Relaxed structures: Sr2HfSnO6

In Sr2HfSnO6 at 1.5 GPa, every O atom was replaced by S or Se. Each began in the structure of Sr2HfSnO6, and the atoms and the lattice relaxed at 1.5 GPa within its symmetry.

Sr2HfSnO6 (C2/m), at 1.5 GPa, relaxed in PBEsol (SIESTA):
{"group": "C2/m", "cell": {"a": 9.926, "b": 5.731, "c": 5.78, "beta": 125.58}, "sites": [["Hf", "2b", 0, 0.5, 0], ["O", "4i", 0.2488, 0.5, 0.1726], ["O", "8j", 0.0417, 0.2512, 0.2906], ["Sn", "2c", 0, 0, 0.5], ["Sr", "4i", 0.2497, 0.5, 0.7416]]}

Sr2HfSnS6 (C2/m), at 1.5 GPa, relaxed in PBE (GPAW):
{"group": "C2/m", "cell": {"a": 12.017, "b": 6.937, "c": 7.033, "beta": 125.63}, "sites": [["Hf", "2b", 0, 0.5, 0], ["S", "4i", 0.2477, 0.5, 0.3507], ["S", "8j", 0.0596, 0.2503, 0.8111], ["Sn", "2c", 0, 0, 0.5], ["Sr", "4i", 0.2496, 0, 0.2296]]}

Sr2HfSnS6 (C2/m), at 1.5 GPa, relaxed in PBEsol (SIESTA):
{"group": "C2/m", "cell": {"a": 11.892, "b": 6.844, "c": 7.009, "beta": 125.67}, "sites": [["Hf", "2b", 0, 0.5, 0], ["S", "4i", 0.2461, 0.5, 0.3496], ["S", "8j", 0.0609, 0.2509, 0.814], ["Sn", "2c", 0, 0, 0.5], ["Sr", "4i", 0.249, 0, 0.2319]]}

Sr2HfSnSe6 (C2/m), at 1.5 GPa, relaxed in PBE (GPAW):
{"group": "C2/m", "cell": {"a": 12.575, "b": 7.266, "c": 7.401, "beta": 125.21}, "sites": [["Hf", "2b", 0, 0.5, 0], ["Se", "4i", 0.2446, 0.5, 0.3538], ["Se", "8j", 0.0645, 0.2508, 0.8172], ["Sn", "2c", 0, 0, 0.5], ["Sr", "4i", 0.2472, 0, 0.2258]]}

Sr2HfSnSe6 (C2/m), at 1.5 GPa, relaxed in PBEsol (SIESTA):
{"group": "C2/m", "cell": {"a": 12.38, "b": 7.166, "c": 7.385, "beta": 125.08}, "sites": [["Hf", "2b", 0, 0.5, 0], ["Se", "4i", 0.2432, 0.5, 0.3541], ["Se", "8j", 0.0656, 0.251, 0.8197], ["Sn", "2c", 0, 0, 0.5], ["Sr", "4i", 0.2449, 0, 0.2264]]}
